Relaxed structures: XeN2O4F2

In XeN2O4F2, every N atom was replaced by C, P or As. Each began in the structure of XeN2O4F2, and the atoms and the lattice relaxed within its symmetry.

XeN2O4F2 (P-1), relaxed in rVV10 (our DFT code):
{"group": "P-1", "cell": {"a": 4.576, "b": 5.147, "c": 6.18, "alpha": 78.74, "beta": 89.47, "gamma": 81.26}, "sites": [["F", "2i", 0.305, 0.2353, 0.8621], ["N", "2i", 0.4941, 0.3622, 0.4239], ["O", "2i", 0.2722, 0.3915, 0.3136], ["O", "2i", 0.2896, 0.8065, 0.5421], ["Xe", "1a", 0, 0, 0]]}

XeN2O4F2 (P-1), relaxed in r2SCAN+D3(BJ) (our DFT code):
{"group": "P-1", "cell": {"a": 4.599, "b": 5.084, "c": 6.26, "alpha": 78.78, "beta": 88.45, "gamma": 81.17}, "sites": [["F", "2i", 0.2959, 0.2285, 0.8536], ["N", "2i", 0.4989, 0.6352, 0.5723], ["O", "2i", 0.2867, 0.8021, 0.535], ["O", "2i", 0.2906, 0.392, 0.3158], ["Xe", "1a", 0, 0, 0]]}

XeN2O4F2 (P-1), relaxed in SCAN+rVV10 (VASP):
{"group": "P-1", "cell": {"a": 4.507, "b": 4.977, "c": 6.112, "alpha": 79.14, "beta": 88.66, "gamma": 80.61}, "sites": [["F", "2i", 0.3012, 0.2352, 0.8538], ["N", "2i", 0.4994, 0.3628, 0.4267], ["O", "2i", 0.2807, 0.3917, 0.3121], ["O", "2i", 0.2819, 0.8118, 0.536], ["Xe", "1a", 0, 0, 0]]}

XeN2O4F2 (P-1), relaxed in HSE06+D3(BJ) (our DFT code):
{"group": "P-1", "cell": {"a": 4.71, "b": 5.225, "c": 6.294, "alpha": 78.5, "beta": 89.04, "gamma": 83.04}, "sites": [["F", "2i", 0.2912, 0.2232, 0.8614], ["N", "2i", 0.4962, 0.375, 0.4297], ["O", "2i", 0.2884, 0.3988, 0.3231], ["O", "2i", 0.2998, 0.7819, 0.5383], ["Xe", "1a", 0, 0, 0]]}

XeC2O4F2 (started in C2/m), relaxed in r2SCAN+D3(BJ) (our DFT code):
{"group": "P-1", "cell": {"a": 5.063, "b": 5.834, "c": 5.837, "alpha": 116.17, "beta": 91.24, "gamma": 91.22}, "sites": [["C", "2i", 0.4999, 0.6858, 0.3142], ["F", "2i", 0.334, 0.1878, 0.1881], ["O", "2i", 0.297, 0.7679, 0.3942], ["O", "2i", 0.2972, 0.394, 0.768], ["Xe", "1a", 0, 0, 0]]}

XeC2O4F2 (C2/m), relaxed in SCAN+rVV10 (VASP):
{"group": "C2/m", "cell": {"a": 6.061, "b": 9.76, "c": 4.884, "beta": 90.69}, "sites": [["C", "4h", 0, 0.3127, 0.5], ["F", "4i", 0.196, 0, 0.338], ["O", "8j", 0.0887, 0.3112, 0.2898], ["Xe", "2a", 0, 0, 0]]}

XeC2O4F2 (P-1), held on the lattice of XeN2O4F2, relaxed in rVV10 (our DFT code):
{"group": "P-1", "cell": {"a": 4.577, "b": 5.149, "c": 6.177, "alpha": 78.71, "beta": 89.49, "gamma": 81.3}, "sites": [["C", "2i", 0.4849, 0.6891, 0.6586], ["F", "2i", 0.31, 0.1817, 0.8088], ["O", "2i", 0.2751, 0.7634, 0.5426], ["O", "2i", 0.3064, 0.3852, 0.2247], ["Xe", "1a", 0, 0, 0]]}

XeC2O4F2 (P-1), held on the lattice of XeN2O4F2, relaxed in r2SCAN+D3(BJ) (our DFT code):
{"group": "P-1", "cell": {"a": 4.598, "b": 5.082, "c": 6.262, "alpha": 78.81, "beta": 88.42, "gamma": 81.14}, "sites": [["C", "2i", 0.4817, 0.6934, 0.6558], ["F", "2i", 0.3012, 0.1826, 0.8126], ["O", "2i", 0.2817, 0.7651, 0.5386], ["O", "2i", 0.3198, 0.3782, 0.2261], ["Xe", "1a", 0, 0, 0]]}

XeC2O4F2 (P-1), held on the lattice of XeN2O4F2, relaxed in HSE06+D3(BJ) (our DFT code):
{"group": "P-1", "cell": {"a": 4.708, "b": 5.214, "c": 6.308, "alpha": 78.58, "beta": 88.9, "gamma": 82.86}, "sites": [["C", "2i", 0.4876, 0.6822, 0.6638], ["F", "2i", 0.3003, 0.1665, 0.816], ["O", "2i", 0.2913, 0.749, 0.5503], ["O", "2i", 0.3172, 0.3844, 0.222], ["Xe", "1a", 0, 0, 0]]}
